Computed properties of Mg3IrGa3Ge2 (P-62m)

The starting structure is a calculated one from the Alexandria database (agm002376223).

Our DFT code relaxed the cell in r2SCAN, with our DFT code's soft PAW datasets, plane waves to 500 eV, Gaussian smearing of 0.1 eV. A copy was also relaxed with PBEsol (our DFT code).

Computing times, on virtual CPUs of a shared AMD EPYC server
Method | k-points | One run
r2SCAN (our DFT code) | 5×5×8 | 53 s on 1 CPU
PBEsol (our DFT code) | 5×5×8 | 25 s on 1 CPU
r2SCAN+SOC (our DFT code) | 5×5×8 | 83 s on 1 CPU
mBEEF (VASP) | 5×5×8 | not given
HSE06 (our DFT code) | 5×5×8 | 54 s on 6 CPUs
One run is the wall time to compute the 9-atom cell from scratch, at fixed geometry with those k-points, plus any analysis of its bands, orbitals and charges, which differs between methods.

The resistivity is only the part that phonons cause in a perfect, ordered crystal, by the Boltzmann equation with harmonic phonons and no thermal expansion. In tests, half of 74 compounds measured 1.1 to 2 times r2SCAN's value, or 1.2 to 2.1 times PBEsol's, in part from their defects. A quarter measured more, carbides often several times as much, and a few about a third less than was computed. Spin-orbit coupling is left out, and can matter with Ir: in tests with Ta, W, Re, Ir and Pt, leaving it out put the resistivity 4 to 36% low. The mean over directions is the inverse of the mean conductivity, and is near a polycrystal's value.

The crystal is hexagonal (P-62m). Its primitive cell in fractional coordinates:
a, b, c = 6.768, 6.768, 3.973 Å; α, β, γ = 90°, 90°, 120°
Mg 0.3982 0 0
Mg 0.6018 0.6018 0
Mg 0 0.3982 0
Ga 0.7563 0 0.5
Ga 0.2437 0.2437 0.5
Ga 0 0.7563 0.5
Ge 0.3333 0.6667 0.5
Ge 0.6667 0.3333 0.5
Ir 0 0 0

Property | Method and value
Formation energy (eV/atom) | r2SCAN gives −0.328, PBEsol gives −0.320
Volume per atom (Å³) | r2SCAN gives 17.51, PBEsol gives 17.45
Resistivity from phonons at 300 K (mean over directions), in μΩ cm | r2SCAN gives 22.0, PBEsol gives 19.0
Bulk modulus (GPa) | PBEsol gives 81

It has no band gap in r2SCAN. It has none in HSE06 either.

At 0 K, r2SCAN finds no imaginary vibration in a supercell of 108 atoms.